Crystal record: InGaAl3As5 (Cm)

This crystal was modelled from Ga2Al3As5 (Imm2; itself made from AlAs by substitution) by replacing 50% of the Ga by In in an ordered pattern.

Method
VASP relaxed the cell in PBEsol, with PBE PAW potentials (Al, Ga_d, As, In_d), a 450 eV cutoff, Gaussian smearing of 0.02 eV. That geometry also served for the hybrid HSEsol (VASP). A copy was also relaxed with the machine-learned potential SevenNet-l3i5.

Computing times, on virtual CPUs of a shared server
Method | k-points | One run
PBEsol (VASP) | 6×6×6 | not given
r2SCAN (GPAW) | 6×6×6 | 7 min on 8 CPUs
HSEsol (VASP) | 3×3×3 | not given
SevenNet-l3i5 | n/a | 1 s on 1 CPU
One run is the wall time to compute the 10-atom cell from scratch, at fixed geometry with those k-points, plus any analysis of its bands, orbitals and charges, which differs between methods.

Structure
The crystal is monoclinic (Cm). Its primitive cell in extended XYZ format, in Å:
10
Lattice="-4.0706 0 0 0 -0.0018 -5.7564 2.0353 -10.1718 -2.8814" pbc="T T T"
Al -2.035 -10.119 -2.884
Al -2.035 -1.978 -2.872
Al 0 -8.188 -5.765
In 0 -4.071 -5.76
Ga -2.035 -6.166 -2.88
As 0 -1.903 -1.487
As -2.035 -8.137 -4.357
As -2.035 -4.072 -4.147
As -2.035 -0.003 -4.352
As 0 -6.23 -7.247

Properties
Property | PBEsol | HSEsol | SevenNet-l3i5
Band gap (eV) | 0.90 | 1.75 | n/a
Formation energy (eV/atom) | −0.354 | n/a | −0.411
Volume per atom (Å³) | 23.83 | n/a | 24.84
Bulk modulus (GPa) | 68 | n/a | 60

In PBEsol the gap is nearly direct; the valence edge is mainly As p. Local-orbital vdW-DF2 in the program SIESTA disagrees on the band gap, giving 0.19 eV.

Stability
At 0 K, PBEsol finds no imaginary vibration at the zone centre.